Relaxed structures: Sc4TiAl3

In Sc4TiAl3, one Sc atom in 16 was replaced by Lu or Hf. All runs used one cell of 32 atoms, in which the atoms and the lattice relaxed.

Sc4TiAl3 (P4/mmm), spin-polarized, relaxed in r2SCAN:
{"group": "P4/mmm", "cell": {"a": 4.816, "c": 6.843}, "sites": [["Al", "1b", 0, 0, 0.5], ["Al", "1c", 0.5, 0.5, 0], ["Al", "1d", 0.5, 0.5, 0.5], ["Sc", "4i", 0, 0.5, 0.2528], ["Ti", "1a", 0, 0, 0]]}

Sc4TiAl3 (P4/mmm), spin-polarized, relaxed in HSE06:
{"group": "P4/mmm", "cell": {"a": 4.817, "c": 6.839}, "sites": [["Al", "1b", 0, 0, 0.5], ["Al", "1c", 0.5, 0.5, 0], ["Al", "1d", 0.5, 0.5, 0.5], ["Sc", "4i", 0, 0.5, 0.2527], ["Ti", "1a", 0, 0, 0]]}

Lu substituting for Sc in Sc4TiAl3 (P4/mmm), 1 in 16, spin-polarized, relaxed in r2SCAN:
32
Lattice="0 9.6536 0 -9.6567 0 0 4.8284 4.8268 6.8527" pbc="T T T"
Sc -4.828 2.413 1.726
Lu 0 2.413 1.736
Sc -7.241 4.829 1.731
Sc -2.415 4.829 1.731
Sc -4.828 7.24 1.739
Sc 0 7.24 1.731
Sc -7.241 9.651 1.731
Sc -2.415 9.651 1.731
Al -4.828 4.815 3.431
Al 0 4.859 3.446
Al -2.405 7.24 3.43
Al 2.405 7.24 3.43
Al 0 9.622 3.446
Al -4.828 9.665 3.431
Al -7.206 12.067 3.445
Al -2.451 12.067 3.445
Sc -2.411 4.825 5.118
Sc 2.411 4.825 5.118
Sc -4.828 7.24 5.114
Sc 0 7.24 5.124
Sc -2.411 9.655 5.118
Sc 2.411 9.655 5.118
Sc -4.828 12.067 5.132
Sc 0 12.067 5.12
Al -2.388 7.24 6.831
Al 2.388 7.24 6.831
Ti -4.828 9.686 6.829
Ti -4.828 14.448 6.829
Ti 0 4.828 6.852
Ti 0 9.652 6.852
Al -2.416 12.067 6.852
Al 2.416 12.067 6.852

Lu substituting for Sc in Sc4TiAl3 (P4/mmm), 1 in 16, spin-polarized, relaxed in PBEsol:
32
Lattice="0 9.5326 0 -9.5389 0 0 4.7694 4.7663 6.8117" pbc="T T T"
Al -7.15 7.149 0.001
Al -2.389 7.149 0.001
Sc -4.769 2.383 1.698
Lu 0 2.383 1.712
Sc -7.152 4.766 1.708
Sc -2.387 4.766 1.708
Sc -4.769 7.149 1.72
Sc 0 7.149 1.703
Sc -7.152 9.532 1.708
Sc -2.387 9.532 1.708
Al -4.769 4.752 3.411
Al 0 4.8 3.427
Al -2.372 7.149 3.409
Al 2.372 7.149 3.409
Al -4.769 9.547 3.411
Al 0 9.499 3.427
Al -7.114 11.916 3.424
Al -2.425 11.916 3.424
Sc -2.383 4.764 5.102
Sc 2.383 4.764 5.102
Sc -4.769 7.149 5.094
Sc 0 7.149 5.11
Sc -2.383 9.535 5.102
Sc 2.383 9.535 5.102
Sc -4.769 11.916 5.121
Sc 0 11.916 5.096
Al -2.358 7.149 6.788
Al 2.358 7.149 6.788
Ti 0 9.536 6.81
Ti -4.769 9.559 6.788
Ti -4.769 14.272 6.788
Ti 0 14.296 6.81

Lu substituting for Sc in Sc4TiAl3 (P4/mmm), 1 in 16, spin-polarized, relaxed in HSE06:
32
Lattice="0 9.662 0 -9.6643 0 0 4.8321 4.831 6.8529" pbc="T T T"
Sc -4.832 2.416 1.723
Lu 0 2.416 1.736
Sc -7.245 4.836 1.73
Sc -2.419 4.836 1.73
Sc -4.832 7.247 1.74
Sc 0 7.247 1.73
Sc -7.245 9.657 1.73
Sc -2.419 9.657 1.73
Al -4.832 4.817 3.434
Al 0 4.868 3.449
Al -2.405 7.247 3.432
Al 2.405 7.247 3.432
Al 0 9.625 3.449
Al -4.832 9.676 3.434
Al -7.206 12.078 3.448
Al -2.458 12.078 3.448
Sc -2.412 4.829 5.119
Sc 2.412 4.829 5.119
Sc -4.832 7.247 5.112
Sc 0 7.247 5.126
Sc -2.412 9.664 5.119
Sc 2.412 9.664 5.119
Sc -4.832 12.078 5.135
Sc 0 12.078 5.124
Al -2.386 7.247 6.827
Al 2.386 7.247 6.827
Ti -4.832 9.697 6.826
Ti -4.832 14.458 6.826
Ti 0 4.831 6.852
Ti 0 9.662 6.852
Al -2.419 12.078 6.851
Al 2.419 12.078 6.851

Hf substituting for Sc in Sc4TiAl3 (P4/mmm), 1 in 16, spin-polarized, relaxed in r2SCAN:
32
Lattice="0 9.605 0 -9.6013 0 0 4.8007 4.8025 6.8557" pbc="T T T"
Ti 0 0.031 0.021
Al -7.218 2.401 0.008
Al -2.384 2.401 0.008
Ti 0 4.772 0.021
Al -7.196 7.204 0.001
Al -2.405 7.204 0.001
Sc -4.801 2.401 1.73
Hf 0 2.401 1.742
Sc -7.201 4.8 1.734
Sc -2.4 4.8 1.734
Sc -4.801 7.204 1.732
Sc 0 7.204 1.729
Sc -7.201 9.608 1.734
Sc -2.4 9.608 1.734
Al -2.395 2.401 3.425
Al 2.395 2.401 3.425
Al -4.801 4.807 3.419
Al 0 4.796 3.423
Al -7.197 7.204 3.421
Al -2.404 7.204 3.421
Al -4.801 9.601 3.419
Al 0 9.611 3.423
Sc -2.405 4.803 5.122
Sc 2.405 4.803 5.122
Sc -4.801 7.204 5.12
Sc 0 7.204 5.125
Sc -2.405 9.605 5.122
Sc 2.405 9.605 5.122
Sc -4.801 12.006 5.116
Sc 0 12.006 5.118
Ti 0 4.802 6.854
Ti 0 9.606 6.854

Hf substituting for Sc in Sc4TiAl3 (P4/mmm), 1 in 16, spin-polarized, relaxed in PBEsol:
32
Lattice="0 9.4964 0 -9.4963 0 0 4.7481 4.7482 6.7996" pbc="T T T"
Ti 0 0.04 0.027
Al -7.136 2.374 0.001
Al -2.36 2.374 0.001
Ti 0 4.709 0.027
Al -7.111 7.122 0.003
Al -2.385 7.122 0.003
Sc -4.748 2.374 1.694
Hf 0 2.374 1.704
Sc -7.126 4.742 1.701
Sc -2.37 4.742 1.701
Sc -4.748 7.122 1.711
Sc 0 7.122 1.697
Sc -7.126 9.502 1.701
Sc -2.37 9.502 1.701
Al -7.119 2.374 3.4
Al -2.378 2.374 3.4
Al -4.748 4.744 3.391
Al 0 4.747 3.395
Al -2.371 7.122 3.395
Al 2.371 7.122 3.395
Al -4.748 9.5 3.391
Al 0 9.498 3.395
Sc -2.378 4.748 5.095
Sc 2.378 4.748 5.095
Sc -4.748 7.122 5.093
Sc 0 7.122 5.104
Sc -2.378 9.497 5.095
Sc 2.378 9.497 5.095
Sc -4.748 11.87 5.103
Sc 0 11.871 5.085
Ti 0 9.503 6.798
Ti 0 14.238 6.798

Hf substituting for Sc in Sc4TiAl3 (P4/mmm), 1 in 16, spin-polarized, relaxed in HSE06:
32
Lattice="0 9.6052 0 -9.6006 0 0 4.8003 4.8026 6.8546" pbc="T T T"
Ti 0 0.026 0.019
Al -7.216 2.401 0.009
Al -2.385 2.401 0.009
Ti 0 4.777 0.019
Al -7.196 7.204 0.001
Al -2.404 7.204 0.001
Sc -4.8 2.401 1.729
Hf 0 2.401 1.746
Sc -7.199 4.802 1.733
Sc -2.401 4.802 1.733
Sc -4.8 7.204 1.73
Sc 0 7.204 1.727
Sc -7.199 9.606 1.733
Sc -2.401 9.606 1.733
Al -2.396 2.401 3.425
Al 2.396 2.401 3.425
Al -4.8 4.808 3.417
Al 0 4.8 3.424
Al -7.196 7.204 3.42
Al -2.405 7.204 3.42
Al -4.8 9.599 3.417
Al 0 9.608 3.424
Sc -2.406 4.803 5.123
Sc 2.406 4.803 5.123
Sc -4.8 7.204 5.118
Sc 0 7.204 5.126
Sc -2.406 9.605 5.123
Sc 2.406 9.605 5.123
Sc -4.8 12.006 5.113
Sc 0 12.006 5.12
Ti 0 4.802 6.852
Ti 0 9.606 6.852
